Relaxed structures: GeSiC

In GeSiC, every Si atom was replaced by Sn or Pb. Each began in the structure of GeSiC, and the atoms and the lattice relaxed within its symmetry.

GeSnC (P-3m1), relaxed in r2SCAN+rVV10 (VASP):
{"group": "P-3m1", "cell": {"a": 3.697, "c": 9.249}, "sites": [["C", "2d", "1/3", "2/3", 0.2676], ["Ge", "2d", "1/3", "2/3", 0.0529], ["Sn", "2c", 0, 0, 0.3449]]}

GeSnC (P-3m1), relaxed in rev-vdW-DF2 (VASP):
{"group": "P-3m1", "cell": {"a": 3.724, "c": 9.325}, "sites": [["C", "2d", "1/3", "2/3", 0.2674], ["Ge", "2d", "1/3", "2/3", 0.0535], ["Sn", "2c", 0, 0, 0.3452]]}

GePbC (P-3m1), relaxed in rev-vdW-DF2 (VASP):
{"group": "P-3m1", "cell": {"a": 3.854, "c": 9.702}, "sites": [["C", "2d", "1/3", "2/3", 0.2537], ["Ge", "2d", "1/3", "2/3", 0.0523], ["Pb", "2c", 0, 0, 0.3405]]}
